Relaxed structures: Cd2SeTe

In Cd2SeTe, every Cd atom was replaced by Zn or Hg. Each began in the structure of Cd2SeTe, and the atoms and the lattice relaxed within its symmetry.

Cd2SeTe (P-4m2), relaxed in PBEsol (VASP):
{"group": "P-4m2", "cell": {"a": 4.458, "c": 6.268}, "sites": [["Cd", "2g", 0, 0.5, 0.2327], ["Se", "1b", 0.5, 0.5, 0], ["Te", "1d", 0, 0, 0.5]]}

Zn2SeTe (P-4m2), relaxed in PBEsol+D3(BJ) (SIESTA):
{"group": "P-4m2", "cell": {"a": 4.109, "c": 5.726}, "sites": [["Se", "1b", 0.5, 0.5, 0], ["Te", "1d", 0, 0, 0.5], ["Zn", "2g", 0, 0.5, 0.2292]]}

Hg2SeTe (P-4m2), relaxed in LDA (GPAW):
{"group": "P-4m2", "cell": {"a": 4.434, "c": 6.221}, "sites": [["Hg", "2g", 0, 0.5, 0.2354], ["Se", "1b", 0.5, 0.5, 0], ["Te", "1d", 0, 0, 0.5]]}

Hg2SeTe (P-4m2), relaxed in PBEsol+D3(BJ) (SIESTA):
{"group": "P-4m2", "cell": {"a": 4.416, "c": 6.118}, "sites": [["Hg", "2g", 0, 0.5, 0.2332], ["Se", "1b", 0.5, 0.5, 0], ["Te", "1d", 0, 0, 0.5]]}

Hg2SeTe (P-4m2), held on the lattice of Cd2SeTe, relaxed in PBEsol (VASP):
{"group": "P-4m2", "cell": {"a": 4.458, "c": 6.268}, "sites": [["Hg", "2g", 0, 0.5, 0.2346], ["Se", "1b", 0.5, 0.5, 0], ["Te", "1d", 0, 0, 0.5]]}

Hg2SeTe (P-4m2), held on the lattice of Cd2SeTe, relaxed in LDA (GPAW):
{"group": "P-4m2", "cell": {"a": 4.388, "c": 6.168}, "sites": [["Hg", "2g", 0, 0.5, 0.2351], ["Se", "1b", 0.5, 0.5, 0], ["Te", "1d", 0, 0, 0.5]]}

Hg2SeTe (P-4m2), held on the lattice of Cd2SeTe, relaxed in PBEsol+D3(BJ) (SIESTA):
{"group": "P-4m2", "cell": {"a": 4.399, "c": 6.132}, "sites": [["Hg", "2g", 0, 0.5, 0.2332], ["Se", "1b", 0.5, 0.5, 0], ["Te", "1d", 0, 0, 0.5]]}
